Relaxed structures: IrCo2Cu2Al5

In IrCo2Cu2Al5, one Al atom in 15 (next to 3 Al, 3 Co, 3 Cu and 2 Ir) was replaced by Si or Ga. All runs used one cell of 30 atoms, in which the atoms and the lattice relaxed.

IrCo2Cu2Al5 (C2/m), relaxed in r2SCAN (our DFT code):
{"group": "C2/m", "cell": {"a": 11.957, "b": 3.981, "c": 6.643, "beta": 121.98}, "sites": [["Al", "2d", 0, 0.5, 0.5], ["Al", "4i", 0.1326, 0.5, 0.2382], ["Al", "4i", 0.1609, 0, 0.8631], ["Co", "4i", 0.2355, 0.5, 0.7087], ["Cu", "4i", 0.1105, 0, 0.4533], ["Ir", "2a", 0, 0, 0]]}

IrCo2Cu2Al5 (C2/m), relaxed in SG4 (VASP):
{"group": "C2/m", "cell": {"a": 11.94, "b": 3.984, "c": 6.635, "beta": 122.05}, "sites": [["Al", "2d", 0, 0.5, 0.5], ["Al", "4i", 0.1322, 0.5, 0.2372], ["Al", "4i", 0.1602, 0, 0.8622], ["Co", "4i", 0.2357, 0.5, 0.709], ["Cu", "4i", 0.1114, 0, 0.4535], ["Ir", "2a", 0, 0, 0]]}

IrCo2Cu2Al5 (C2/m), relaxed in r2SCAN+SOC (our DFT code):
{"group": "C2/m", "cell": {"a": 11.954, "b": 3.985, "c": 6.64, "beta": 122.03}, "sites": [["Al", "2d", 0, 0.5, 0.5], ["Al", "4i", 0.1324, 0.5, 0.2379], ["Al", "4i", 0.1609, 0, 0.863], ["Co", "4i", 0.2356, 0.5, 0.7086], ["Cu", "4i", 0.1104, 0, 0.4531], ["Ir", "2a", 0, 0, 0]]}

IrCo2Cu2Al5 (C2/m), relaxed in HSE06 (our DFT code):
{"group": "C2/m", "cell": {"a": 12.013, "b": 3.958, "c": 6.619, "beta": 121.56}, "sites": [["Al", "2d", 0, 0.5, 0.5], ["Al", "4i", 0.1337, 0.5, 0.2324], ["Al", "4i", 0.1614, 0, 0.8669], ["Co", "4i", 0.235, 0.5, 0.709], ["Cu", "4i", 0.1113, 0, 0.454], ["Ir", "2a", 0, 0, 0]]}

Si substituting for Al (next to 3 Al, 3 Co, 3 Cu and 2 Ir) in IrCo2Cu2Al5 (C2/m), 1 in 15, relaxed in r2SCAN (our DFT code):
30
Lattice="-3.7248 0 5.5139 5.975 -5.9209 0.212 5.975 5.9209 0.212" pbc="T T T"
Ir 5.989 -5.78 0.228
Ir 5.989 -2.114 0.228
Ir 5.975 1.974 0.222
Al 3.542 -1.991 0.893
Al 3.542 1.974 0.892
Al 9.517 0.018 1.105
Al 6.674 -0.046 1.554
Al 6.674 3.993 1.554
Si 6.693 -3.947 1.719
Co 2.067 0.064 1.717
Co 8.042 -2.038 1.929
Co 8.041 1.974 1.902
Cu -0.368 0.011 2.547
Cu 5.604 1.974 2.734
Cu 5.607 -1.985 2.759
Al 4.09 -3.947 2.999
Al 4.115 -0.002 2.95
Al 4.115 3.949 2.95
Cu 2.604 -1.955 3.17
Cu 2.639 1.974 3.217
Cu 8.579 -0.019 3.382
Co 0.158 -1.955 4.009
Co 0.211 1.974 3.976
Al 1.502 -3.947 4.236
Co 6.133 -0.018 4.221
Al 1.577 -0.039 4.416
Al 1.577 3.986 4.416
Al -1.286 -0.012 4.823
Al 4.689 -1.961 5.035
Al 4.674 1.974 5.015

Si substituting for Al (next to 3 Al, 3 Co, 3 Cu and 2 Ir) in IrCo2Cu2Al5 (C2/m), 1 in 15, relaxed in PBEsol (our DFT code):
30
Lattice="-3.727 0 5.5085 5.9669 -5.9144 0.2039 5.9669 5.9144 0.2039" pbc="T T T"
Ir 5.979 -5.771 0.222
Ir 5.979 -2.115 0.222
Ir 5.967 1.971 0.214
Al 3.54 -1.985 0.893
Al 3.541 1.971 0.889
Al 9.507 0.014 1.097
Al 6.66 -0.045 1.544
Al 6.66 3.988 1.544
Si 6.684 -3.943 1.708
Co 2.066 0.061 1.706
Co 8.033 -2.033 1.91
Co 8.029 1.971 1.884
Cu -0.358 0.01 2.545
Cu 5.609 -1.982 2.749
Cu 5.601 1.971 2.722
Al 4.106 -0.002 2.94
Al 4.106 3.945 2.94
Al 4.084 -3.943 2.977
Cu 2.586 -1.953 3.161
Cu 2.621 1.971 3.206
Cu 8.553 -0.018 3.365
Co 0.15 -1.954 4.008
Co 0.204 1.971 3.973
Al 1.498 -3.943 4.223
Co 6.117 -0.018 4.212
Al 1.571 -0.039 4.404
Al 1.571 3.982 4.404
Al -1.298 -0.01 4.809
Al 4.669 -1.961 5.013
Al 4.658 1.971 4.995

Si substituting for Al (next to 3 Al, 3 Co, 3 Cu and 2 Ir) in IrCo2Cu2Al5 (C2/m), 1 in 15, relaxed in SG4 (VASP):
30
Lattice="-3.722 0 5.5038 5.9677 -5.9212 0.2097 5.9677 5.9212 0.2097" pbc="T T T"
Ir 5.981 -5.773 0.227
Ir 5.981 -2.122 0.227
Ir 5.967 1.974 0.22
Al 3.545 -1.99 0.895
Al 3.539 1.974 0.889
Al 9.512 0.016 1.105
Al 6.663 -0.047 1.539
Al 6.663 3.994 1.539
Si 6.686 -3.947 1.715
Co 2.064 0.061 1.713
Co 8.032 -2.035 1.922
Co 8.028 1.974 1.896
Cu -0.358 0.01 2.545
Cu 5.603 1.974 2.727
Cu 5.61 -1.984 2.755
Al 4.111 -0.002 2.94
Al 4.111 3.95 2.94
Al 4.085 -3.947 2.988
Cu 2.59 -1.955 3.162
Cu 2.626 1.974 3.208
Cu 8.558 -0.018 3.372
Co 0.158 -1.956 4.002
Co 0.214 1.974 3.968
Al 1.499 -3.947 4.227
Co 6.125 -0.018 4.212
Al 1.576 -0.041 4.414
Al 1.576 3.988 4.414
Al -1.294 -0.014 4.809
Al 4.674 -1.959 5.019
Al 4.661 1.974 5

Si substituting for Al (next to 3 Al, 3 Co, 3 Cu and 2 Ir) in IrCo2Cu2Al5 (C2/m), 1 in 15, relaxed in r2SCAN+SOC (our DFT code):
30
Lattice="-3.7277 0 5.5117 5.9736 -5.9259 0.2078 5.9736 5.9259 0.2078" pbc="T T T"
Ir 5.987 -5.786 0.224
Ir 5.987 -2.115 0.224
Ir 5.974 1.975 0.218
Al 3.54 -1.994 0.891
Al 3.54 1.975 0.888
Al 9.514 0.019 1.099
Al 6.67 -0.046 1.548
Al 6.67 3.997 1.548
Si 6.687 -3.951 1.71
Co 2.064 0.065 1.715
Co 8.038 -2.04 1.923
Co 8.036 1.975 1.895
Cu -0.372 0.011 2.544
Cu 5.599 1.975 2.727
Cu 5.602 -1.986 2.751
Al 4.113 -0.002 2.945
Al 4.113 3.952 2.945
Al 4.086 -3.951 2.994
Cu 2.603 -1.956 3.167
Cu 2.639 1.975 3.213
Cu 8.577 -0.019 3.374
Co 0.157 -1.957 4.007
Co 0.211 1.975 3.971
Al 1.5 -3.951 4.232
Co 6.131 -0.018 4.215
Al 1.575 -0.038 4.411
Al 1.575 3.989 4.411
Al -1.288 -0.013 4.819
Al 4.686 -1.962 5.027
Al 4.671 1.975 5.007

Si substituting for Al (next to 3 Al, 3 Co, 3 Cu and 2 Ir) in IrCo2Cu2Al5 (C2/m), 1 in 15, relaxed in HSE06 (our DFT code):
30
Lattice="-3.7101 0 5.5085 5.9965 -5.883 0.2423 5.9965 5.883 0.2423" pbc="T T T"
Ir 6.019 -5.719 0.255
Ir 6.019 -2.125 0.255
Ir 5.988 1.961 0.258
Al 3.578 -2.005 0.894
Al 3.557 1.961 0.889
Al 9.574 0.044 1.137
Al 6.736 -0.055 1.548
Al 6.736 3.977 1.548
Si 6.75 -3.922 1.745
Co 2.089 0.075 1.727
Co 8.082 1.961 1.947
Co 8.086 -2.036 1.969
Cu -0.352 0.012 2.555
Cu 5.645 -1.973 2.797
Cu 5.644 1.961 2.771
Al 4.147 -0.003 2.963
Al 4.147 3.925 2.963
Al 4.109 -3.922 3.068
Cu 2.616 -1.936 3.178
Cu 2.664 1.961 3.247
Cu 8.613 -0.025 3.42
Co 0.169 -1.941 4.024
Co 0.232 1.961 3.99
Al 1.486 -3.922 4.266
Co 6.165 -0.02 4.266
Al 1.579 -0.046 4.472
Al 1.579 3.968 4.472
Al -1.266 -0.028 4.85
Al 4.731 -1.933 5.093
Al 4.69 1.961 5.066

Ga substituting for Al (next to 3 Al, 3 Co, 3 Cu and 2 Ir) in IrCo2Cu2Al5 (C2/m), 1 in 15, relaxed in r2SCAN (our DFT code):
30
Lattice="-3.7221 0 5.511 5.9734 -5.9717 0.2137 5.9734 5.9717 0.2137" pbc="T T T"
Ir 5.976 1.991 0.217
Al 3.539 -1.991 0.899
Al 3.541 1.991 0.896
Al 9.512 0 1.113
Ga 6.675 -3.981 1.614
Al 6.672 -0.006 1.578
Al 6.672 3.987 1.578
Co 2.076 0.007 1.716
Co 8.05 -1.998 1.929
Co 8.05 1.991 1.926
Cu -0.368 -0.002 2.546
Cu 5.605 -1.989 2.76
Cu 5.608 1.991 2.755
Al 4.105 -3.981 2.982
Al 4.113 -0.001 2.96
Al 4.113 3.982 2.96
Cu 2.614 -1.987 3.175
Cu 2.633 1.991 3.192
Cu 8.588 -0.004 3.388
Co 0.172 -1.989 4.005
Co 0.173 1.991 4.019
Co 6.145 -0.002 4.219
Al 1.545 -3.981 4.337
Al 1.559 -0.004 4.367
Al 1.559 3.985 4.367
Al -1.288 -0.006 4.821
Al 4.685 -1.984 5.035
Al 4.684 1.991 5.034
Ir 2.249 -5.965 5.721
Ir 2.249 -1.997 5.721

Ga substituting for Al (next to 3 Al, 3 Co, 3 Cu and 2 Ir) in IrCo2Cu2Al5 (C2/m), 1 in 15, relaxed in PBEsol (our DFT code):
30
Lattice="-3.7236 0 5.5069 5.9632 -5.9666 0.205 5.9632 5.9666 0.205" pbc="T T T"
Ir 5.967 1.989 0.208
Al 3.534 -1.985 0.898
Al 3.539 1.989 0.897
Al 9.498 -0.004 1.103
Ga 6.662 -3.978 1.603
Al 6.655 -0.006 1.568
Al 6.655 3.984 1.568
Co 2.074 0.007 1.704
Co 8.037 -1.996 1.909
Co 8.036 1.989 1.905
Cu -0.359 -0.002 2.545
Cu 5.604 -1.987 2.75
Cu 5.606 1.989 2.744
Al 4.098 -3.978 2.96
Al 4.102 -0.001 2.953
Al 4.102 3.978 2.953
Cu 2.595 -1.986 3.165
Cu 2.611 1.989 3.182
Cu 8.558 -0.003 3.37
Co 0.163 -1.987 4.005
Co 0.164 1.989 4.017
Co 6.126 -0.001 4.21
Al 1.542 -3.978 4.325
Al 1.553 -0.004 4.356
Al 1.553 3.982 4.356
Al -1.3 -0.002 4.808
Al 4.664 -1.987 5.013
Al 4.667 1.989 5.014
Ir 2.236 -5.958 5.709
Ir 2.236 -1.997 5.709

Ga substituting for Al (next to 3 Al, 3 Co, 3 Cu and 2 Ir) in IrCo2Cu2Al5 (C2/m), 1 in 15, relaxed in SG4 (VASP):
30
Lattice="-3.7194 0 5.5013 5.9644 -5.9751 0.2103 5.9644 5.9751 0.2103" pbc="T T T"
Ir 5.968 1.992 0.213
Al 3.537 -1.988 0.899
Al 3.542 1.992 0.898
Al 9.501 -0.004 1.109
Ga 6.666 -3.983 1.601
Al 6.659 -0.006 1.566
Al 6.659 3.989 1.566
Co 2.071 0.007 1.711
Co 8.036 -1.998 1.921
Co 8.034 1.992 1.917
Cu -0.359 -0.002 2.543
Cu 5.607 1.992 2.748
Cu 5.606 -1.99 2.754
Al 4.101 -3.983 2.962
Al 4.105 -0.001 2.955
Al 4.105 3.984 2.955
Cu 2.6 -1.989 3.166
Cu 2.616 1.992 3.182
Cu 8.565 -0.003 3.377
Co 0.171 -1.99 3.998
Co 0.173 1.992 4.01
Co 6.136 -0.001 4.209
Al 1.546 -3.983 4.333
Al 1.556 -0.004 4.362
Al 1.556 3.988 4.362
Al -1.296 -0.002 4.807
Al 4.668 -1.989 5.018
Al 4.671 1.992 5.018
Ir 2.242 -5.967 5.709
Ir 2.242 -2 5.709

Ga substituting for Al (next to 3 Al, 3 Co, 3 Cu and 2 Ir) in IrCo2Cu2Al5 (C2/m), 1 in 15, relaxed in r2SCAN+SOC (our DFT code):
30
Lattice="-3.7244 0 5.5073 5.9723 -5.9782 0.2104 5.9723 5.9782 0.2104" pbc="T T T"
Ir 5.976 1.993 0.214
Al 3.537 -1.992 0.897
Al 3.541 1.993 0.895
Al 9.509 -0.001 1.107
Ga 6.672 -3.985 1.606
Al 6.668 -0.006 1.571
Al 6.668 3.991 1.571
Co 2.074 0.007 1.713
Co 8.046 -2 1.923
Co 8.046 1.993 1.92
Cu -0.37 -0.002 2.543
Cu 5.605 1.993 2.749
Cu 5.602 -1.991 2.753
Al 4.103 -3.985 2.974
Al 4.111 -0.001 2.957
Al 4.111 3.986 2.957
Cu 2.613 -1.989 3.171
Cu 2.631 1.993 3.189
Cu 8.585 -0.004 3.382
Co 0.171 -1.991 4.002
Co 0.172 1.993 4.015
Co 6.144 -0.002 4.212
Al 1.545 -3.985 4.333
Al 1.558 -0.004 4.363
Al 1.558 3.989 4.363
Al -1.29 -0.005 4.816
Al 4.682 -1.987 5.026
Al 4.682 1.993 5.026
Ir 2.246 -5.971 5.714
Ir 2.246 -2 5.714

Ga substituting for Al (next to 3 Al, 3 Co, 3 Cu and 2 Ir) in IrCo2Cu2Al5 (C2/m), 1 in 15, relaxed in HSE06 (our DFT code):
30
Lattice="-3.7043 0 5.499 5.9995 -5.9396 0.2501 5.9995 5.9396 0.2501" pbc="T T T"
Ir 6.002 1.98 0.254
Al 3.569 -1.981 0.903
Al 3.57 1.98 0.901
Al 9.569 0.001 1.153
Ga 6.745 -3.96 1.617
Al 6.741 -0.004 1.591
Al 6.741 3.964 1.591
Co 2.106 0.003 1.728
Co 8.105 -1.983 1.978
Co 8.101 1.98 1.978
Cu -0.345 -0.001 2.554
Cu 5.655 -1.979 2.804
Cu 5.656 1.98 2.8
Al 4.14 -3.96 3.012
Al 4.148 -0.001 2.991
Al 4.148 3.961 2.991
Cu 2.636 -1.977 3.192
Cu 2.651 1.98 3.208
Cu 8.635 -0.003 3.442
Co 0.189 -1.98 4.017
Co 0.187 1.98 4.034
Co 6.189 0 4.267
Al 1.547 -3.96 4.391
Al 1.558 -0.003 4.414
Al 1.558 3.962 4.414
Al -1.273 -0.007 4.842
Al 4.726 -1.973 5.092
Al 4.724 1.98 5.093
Ir 2.293 -1.981 5.744
Ir 8.293 0.001 5.994
